Relaxed structures: CoNiSi2

Films of CoNiSi2 with (110) faces were cut to different thicknesses. Each has the bulk's composition, and bare surfaces. The in-plane lattice was held at the bulk's, and all atoms relaxed.

The (110) surface of CoNiSi2 (P4/mmm), 5.9 Å film, relaxed in PBEsol (Quantum ESPRESSO):
12
Lattice="5.5505 0 0 0 3.9152 0 0 0 16.9181" pbc="T T F"
Si 1.336 0 6.431
Si 4.214 0 6.431
Ni 2.775 1.958 6.565
Co 0 1.958 6.662
Co 0 0 8.459
Ni 2.775 0 8.459
Si 1.376 1.958 8.459
Si 4.174 1.958 8.459
Co 0 1.958 10.257
Ni 2.775 1.958 10.353
Si 1.336 0 10.487
Si 4.214 0 10.487

The (110) surface of CoNiSi2 (P4/mmm), 7.8 Å film, relaxed in PBEsol (Quantum ESPRESSO):
16
Lattice="5.5505 0 0 0 3.9152 0 0 0 18.8772" pbc="T T F"
Si 1.346 0 6.427
Si 4.204 0 6.427
Ni 2.775 1.958 6.562
Co 0 1.958 6.66
Si 1.374 1.958 8.441
Si 4.177 1.958 8.441
Co 0 0 8.502
Ni 2.775 0 8.485
Si 1.374 0 10.436
Si 4.177 0 10.436
Co 0 1.958 10.375
Ni 2.775 1.958 10.392
Co 0 0 12.218
Ni 2.775 0 12.315
Si 1.346 1.958 12.45
Si 4.204 1.958 12.45

The (110) surface of CoNiSi2 (P4/mmm), 9.8 Å film, relaxed in PBEsol (Quantum ESPRESSO):
20
Lattice="5.5505 0 0 0 3.9152 0 0 0 20.8362" pbc="T T F"
Si 1.345 0 6.424
Si 4.205 0 6.424
Co 0 1.958 6.65
Ni 2.775 1.958 6.57
Si 1.37 1.958 8.439
Si 4.181 1.958 8.439
Co 0 0 8.494
Ni 2.775 0 8.484
Si 1.365 0 10.418
Si 4.185 0 10.418
Co 0 1.958 10.418
Ni 2.775 1.958 10.418
Co 0 0 12.342
Ni 2.775 0 12.352
Si 1.37 1.958 12.397
Si 4.181 1.958 12.397
Co 0 1.958 14.186
Ni 2.775 1.958 14.266
Si 1.345 0 14.412
Si 4.205 0 14.412

The (110) surface of CoNiSi2 (P4/mmm), 11.8 Å film, relaxed in PBEsol (Quantum ESPRESSO):
24
Lattice="5.5505 0 0 0 3.9152 0 0 0 22.7953" pbc="T T F"
Si 1.349 0 6.427
Si 4.201 0 6.427
Co 0 1.958 6.65
Ni 2.775 1.958 6.565
Si 1.372 1.958 8.435
Si 4.178 1.958 8.435
Co 0 0 8.49
Ni 2.775 0 8.505
Si 1.357 0 10.423
Si 4.194 0 10.423
Co 0 1.958 10.395
Ni 2.775 1.958 10.426
Co 0 0 12.401
Ni 2.775 0 12.37
Si 1.357 1.958 12.372
Si 4.194 1.958 12.372
Co 0 1.958 14.305
Ni 2.775 1.958 14.29
Si 1.372 0 14.36
Si 4.178 0 14.36
Co 0 0 16.146
Ni 2.775 0 16.231
Si 1.349 1.958 16.368
Si 4.201 1.958 16.368
